Relaxed structures: NbMoB4

Films of NbMoB4 with (11-20) faces were cut to different thicknesses. Each has the bulk's composition, and bare surfaces. The in-plane lattice was held at the bulk's, and all atoms relaxed.

The (11-20) surface of NbMoB4 (P6/mmm), 4.6 Å film, relaxed in PBEsol (GPAW):
18
Lattice="6.4766 0 0 0 5.3257 0 0 0 16.0756" pbc="T T F"
B 1.69 0.871 6.501
B 4.786 0.871 6.501
B 1.69 4.454 6.501
B 4.786 4.454 6.501
Nb 0 2.663 6.57
Mo 3.238 2.663 6.667
Nb 0 0 8.038
Mo 3.238 0 8.038
B 1.607 1.766 8.038
B 4.869 1.766 8.038
B 1.607 3.559 8.038
B 4.869 3.559 8.038
Mo 3.238 2.663 9.409
Nb 0 2.663 9.505
B 1.69 0.871 9.575
B 4.786 0.871 9.575
B 1.69 4.454 9.575
B 4.786 4.454 9.575

The (11-20) surface of NbMoB4 (P6/mmm), 6.2 Å film, relaxed in PBEsol (GPAW):
24
Lattice="6.4766 0 0 0 5.3257 0 0 0 17.6134" pbc="T T F"
B 1.708 0.857 6.488
B 4.769 0.857 6.488
B 1.708 4.469 6.488
B 4.769 4.469 6.488
Nb 0 2.663 6.586
Mo 3.238 2.663 6.706
Nb 0 0 8.01
Mo 3.238 0 8.05
B 1.615 1.766 8.017
B 4.861 1.766 8.017
B 1.615 3.56 8.017
B 4.861 3.56 8.017
B 1.615 0.897 9.596
B 4.861 0.897 9.596
Nb 0 2.663 9.603
Mo 3.238 2.663 9.564
B 1.615 4.429 9.596
B 4.861 4.429 9.596
Mo 3.238 0 10.907
Nb 0 0 11.028
B 1.708 1.806 11.125
B 4.769 1.806 11.125
B 1.708 3.52 11.125
B 4.769 3.52 11.125

The (11-20) surface of NbMoB4 (P6/mmm), 7.7 Å film, relaxed in PBEsol (GPAW):
30
Lattice="6.4766 0 0 0 5.3257 0 0 0 19.1513" pbc="T T F"
B 1.71 0.859 6.487
B 4.766 0.859 6.487
B 1.71 4.467 6.487
B 4.766 4.467 6.487
Nb 0 2.663 6.572
Mo 3.238 2.663 6.685
Nb 0 0 8.019
B 1.621 1.768 8.014
B 4.856 1.768 8.014
B 1.621 3.558 8.014
B 4.856 3.558 8.014
Mo 3.238 0 8.077
B 1.62 0.893 9.576
B 4.857 0.893 9.576
Nb 0 2.663 9.576
Mo 3.238 2.663 9.576
B 1.62 4.433 9.576
B 4.857 4.433 9.576
Nb 0 0 11.132
Mo 3.238 0 11.075
B 1.621 1.768 11.137
B 4.856 1.768 11.137
B 1.621 3.558 11.137
B 4.856 3.558 11.137
Mo 3.238 2.663 12.466
Nb 0 2.663 12.579
B 1.71 0.859 12.664
B 4.766 0.859 12.664
B 1.71 4.467 12.664
B 4.766 4.467 12.664

The (11-20) surface of NbMoB4 (P6/mmm), 9.2 Å film, relaxed in PBEsol (GPAW):
36
Lattice="6.4766 0 0 0 5.3257 0 0 0 20.6891" pbc="T T F"
B 1.707 0.861 6.48
B 4.769 0.861 6.48
B 1.707 4.465 6.48
B 4.769 4.465 6.48
Nb 0 2.663 6.573
Mo 3.238 2.663 6.704
Nb 0 0 8.01
Mo 3.238 0 8.035
B 1.619 1.767 8.012
B 4.858 1.767 8.012
B 1.619 3.558 8.012
B 4.858 3.558 8.012
B 1.634 0.887 9.572
B 4.843 0.887 9.572
Nb 0 2.663 9.57
Mo 3.238 2.663 9.571
B 1.634 4.439 9.572
B 4.843 4.439 9.572
Nb 0 0 11.119
Mo 3.238 0 11.118
B 1.634 1.776 11.117
B 4.843 1.776 11.117
B 1.634 3.549 11.117
B 4.843 3.549 11.117
B 1.619 0.895 12.677
B 4.858 0.895 12.677
Nb 0 2.663 12.679
Mo 3.238 2.663 12.654
B 1.619 4.43 12.677
B 4.858 4.43 12.677
Mo 3.238 0 13.985
Nb 0 0 14.116
B 1.707 1.802 14.209
B 4.769 1.802 14.209
B 1.707 3.523 14.209
B 4.769 3.523 14.209
